Computed properties of HfW2N3 (I4/mmm)

HfW2N3 was modelled from ZrNb2N3 (I4/mmm; itself made from NbN by substitution) by replacing Nb by V, then replacing V by W, then replacing Zr by Hf.

Method
Structure relaxed by r2SCAN in our DFT code. Relaxed separately: PBE (our DFT code) and the machine-learned potential MACE-MPA-0.

Computing times, on virtual CPUs of a shared Intel Xeon (Granite Rapids) server
Method | k-points | One run
r2SCAN (our DFT code) | 11×11×11 | 2.3 min on 1 CPU
r2SCAN (VASP) | 11×11×11 | not given
PBE (our DFT code) | 11×11×11 | 64 s on 1 CPU
r2SCAN+SOC (our DFT code) | 11×11×11 | 2.2 min on 6 CPUs
MACE-MPA-0 | n/a | under 1 s on 1 CPU
One run is the wall time to compute the 6-atom cell from scratch, at fixed geometry with those k-points, plus any analysis of its bands, orbitals and charges, which differs between methods.

A machine-learned potential finds that this structure, once disturbed, distorts and gains at least 177 meV per atom. The density of states is a broadened average over interpolated bands, and can be 20% or more from the value at the Fermi level itself.

Structure
{"space_group": "I4/mmm (No. 139)", "abc_angstrom": [3.116, 3.116, 13.441], "angles": [90, 90, 90], "sites": [["N", "2a", 0, 0, 0], ["N", "4e", 0, 0, 0.3408], ["Hf", "2b", 0, 0, 0.5], ["W", "4e", 0, 0, 0.1845]]}

Stability
At 0 K, PBE finds it unstable, with imaginary vibration at the zone centre (down to 163i cm⁻¹).

Properties
Method | Formation energy (eV/atom) | Volume per atom (Å³) | Bulk modulus (GPa) | Density of states at E_F (states/eV per atom)
r2SCAN | −0.485 | 10.88 | n/a | 0.49
PBE | −0.365 | 11.00 | n/a | 0.52
MACE-MPA-0 | −0.659 | 11.08 | 333 | n/a

It has no band gap in r2SCAN, and the states at the Fermi level are mainly W d. In VASP, r2SCAN gives a formation energy of −0.534 eV/atom. With 15×15×15 k-points in place of 11×11×11, r2SCAN gives a density of states at E_F of 0.53 states/eV per atom.